Relaxed structures: MnMoO4

The amount of Al in MnMoO4 was varied, by putting it in place of one Mn atom (site 2 of 2) in cells of 48 and 24 atoms. In each cell the atoms and the lattice relaxed.

Al substituting for Mn (site 2 of 2) in MnMoO4 (C2/m), 12.5% Al, spin-polarized, not the ground state, relaxed in r2SCAN:
48
Lattice="-3.1341 -4.7069 -6.7727 -3.1341 4.7069 -6.7727 10.3268 0 -0.0827" pbc="T T T"
O -4.822 0 -13.104
Mo 1.13 0 -12.919
O 4.036 -1.353 -11.507
O 4.036 1.353 -11.507
O 1.412 0 -11.164
Al -4.938 0 -11.112
O -3.566 -1.308 -10.904
O -3.566 1.308 -10.904
Mo -2.246 -2.302 -10.225
Mo 3.077 -2.285 -10.227
Mo -2.246 2.302 -10.225
Mo 3.077 2.285 -10.227
O -0.986 -1.33 -9.523
O -0.986 1.33 -9.523
O 4.87 0 -9.379
Mn 0.613 0 -9.259
O 2.232 -1.432 -8.883
O 2.232 1.432 -8.883
Mo 5.009 0 -7.574
O 5.851 -1.453 -7.109
O 0.657 0 -7.074
O 5.851 1.453 -7.109
O 0.72 -3.249 -6.963
O 0.72 3.249 -6.963
Mn -3.116 -2.98 -6.76
Mn 2.063 -1.717 -6.799
Mn 2.063 1.717 -6.799
Mn -3.116 2.98 -6.76
O 3.41 -3.246 -6.564
O -1.778 -1.456 -6.625
O 3.449 0 -6.571
O -1.778 1.456 -6.625
O 3.41 3.246 -6.564
Mo -0.939 0 -6.155
O 1.745 -1.454 -4.717
O 1.745 1.454 -4.717
O -0.782 0 -4.393
Mn 3.441 0 -4.331
O 4.988 -1.438 -4.227
O 4.988 1.438 -4.227
O 7.396 -1.394 -2.696
O 7.396 1.394 -2.696
Mn 8.916 0 -2.525
O 2.801 0 -2.376
O 0.181 -1.451 -2.102
O 0.181 1.451 -2.102
Mo 2.999 0 -0.619
O 8.979 0 -0.324

Al substituting for Mn (site 2 of 2) in MnMoO4 (C2/m), 12.5% Al, spin-polarized, not the ground state, relaxed in PBEsol:
48
Lattice="-3.0891 -4.6677 -6.7072 -3.0891 4.6677 -6.7072 10.2639 0 -0.1215" pbc="T T T"
O -4.756 0 -13.002
Mo 1.18 0 -12.82
O 4.041 -1.35 -11.457
O 4.041 1.35 -11.457
O 1.453 0 -11.054
Al -4.869 0 -11.019
O -3.501 -1.301 -10.807
O -3.501 1.301 -10.807
Mo 3.086 -2.261 -10.156
Mo 3.086 2.261 -10.156
Mo -2.182 -2.299 -10.134
Mo -2.182 2.299 -10.134
O -0.914 -1.324 -9.436
O -0.914 1.324 -9.436
O 4.858 0 -9.323
Mn 0.642 0 -9.188
O 2.245 -1.418 -8.796
O 2.245 1.418 -8.796
Mo 4.997 0 -7.521
O 5.853 -1.443 -7.045
O 0.692 0 -7.028
O 5.853 1.443 -7.045
O 0.749 -3.212 -6.912
O 0.749 3.212 -6.912
Mn -3.069 -2.95 -6.703
Mn 2.07 -1.713 -6.749
Mn 2.07 1.713 -6.749
Mn -3.069 2.95 -6.703
O -1.741 -1.462 -6.578
O -1.741 1.462 -6.578
O 3.409 -3.203 -6.532
O 3.438 0 -6.532
O 3.409 3.203 -6.532
Mo -0.903 0 -6.103
O 1.768 -1.43 -4.709
O 1.768 1.43 -4.709
O -0.757 0 -4.331
Mn 3.437 0 -4.312
O 4.946 -1.411 -4.204
O 4.946 1.411 -4.204
O 7.372 -1.376 -2.698
O 7.372 1.376 -2.698
Mn 8.862 0 -2.547
O 2.792 0 -2.403
O 0.188 -1.426 -2.066
O 0.188 1.426 -2.066
Mo 2.976 0 -0.641
O 8.933 0 -0.368

Al substituting for Mn (site 2 of 2) in MnMoO4 (C2/m), 25% Al, spin-polarized, not the ground state, relaxed in r2SCAN:
24
Lattice="5.05 -4.7109 -0.074 5.05 4.7109 -0.074 -2.0276 0 6.7961" pbc="T T T"
Mn 5.081 -3.01 -0.046
Mn 5.081 3.01 -0.046
O 6.319 -1.424 0.111
O 6.319 1.424 0.111
O 1.407 0 0.49
Mo 7.198 0 0.55
O 4.937 -3.337 2.068
O 4.937 3.337 2.068
O 7.443 0 2.308
Al 1.339 0 2.41
O 2.702 -1.366 2.572
O 2.702 1.366 2.572
Mo 3.986 -2.363 3.287
Mo 3.986 2.363 3.287
O 5.18 -1.34 4.011
O 5.18 1.34 4.011
O 0.97 0 4.211
Mn 6.734 0 4.228
O 3.266 -3.281 4.643
O 3.266 3.281 4.643
Mo 0.932 0 6.047
O 6.738 0 6.389
O 1.596 -1.576 6.527
O 1.596 1.576 6.527

Al substituting for Mn (site 2 of 2) in MnMoO4 (C2/m), 25% Al, spin-polarized, not the ground state, relaxed in PBEsol:
24
Lattice="5.0507 -4.6434 -0.088 5.0507 4.6434 -0.088 -2.0474 0 6.7466" pbc="T T T"
Mn 5.079 -2.938 -0.069
Mn 5.079 2.938 -0.069
O 6.389 -1.463 0.076
O 6.389 1.463 0.076
O 1.401 0 0.424
Mo 7.233 0 0.53
O 4.933 -3.292 1.992
O 4.933 3.292 1.992
O 7.45 0 2.308
Al 1.288 0 2.393
O 2.645 -1.337 2.56
O 2.645 1.337 2.56
Mo 3.951 -2.347 3.239
Mo 3.951 2.347 3.239
O 5.173 -1.331 3.955
O 5.173 1.331 3.955
O 0.816 0 4.203
Mn 6.685 0 4.169
O 3.238 -3.237 4.632
O 3.238 3.237 4.632
Mo 0.859 0 6.013
O 6.755 0 6.309
O 1.696 -1.46 6.491
O 1.696 1.46 6.491

Al substituting for Mn (site 2 of 2) in MnMoO4 (C2/m), 25% Al, spin-polarized, not the ground state, relaxed in r2SCAN+rVV10:
24
Lattice="5.0293 -4.689 -0.0886 5.0293 4.689 -0.0886 -2.0392 0 6.7804" pbc="T T T"
Mn 5.059 -2.998 -0.063
Mn 5.059 2.998 -0.063
O 6.292 -1.422 0.088
O 6.292 1.422 0.088
O 1.396 0 0.479
Mo 7.172 0 0.528
O 4.912 -3.324 2.038
O 4.912 3.324 2.038
O 7.424 0 2.288
Al 1.322 0 2.395
O 2.676 -1.364 2.553
O 2.676 1.364 2.553
Mo 3.96 -2.361 3.264
Mo 3.96 2.361 3.264
O 5.155 -1.338 3.99
O 5.155 1.338 3.99
O 0.946 0 4.191
Mn 6.695 0 4.194
O 3.245 -3.273 4.628
O 3.245 3.273 4.628
Mo 0.904 0 6.026
O 6.694 0 6.345
O 1.561 -1.579 6.509
O 1.561 1.579 6.509
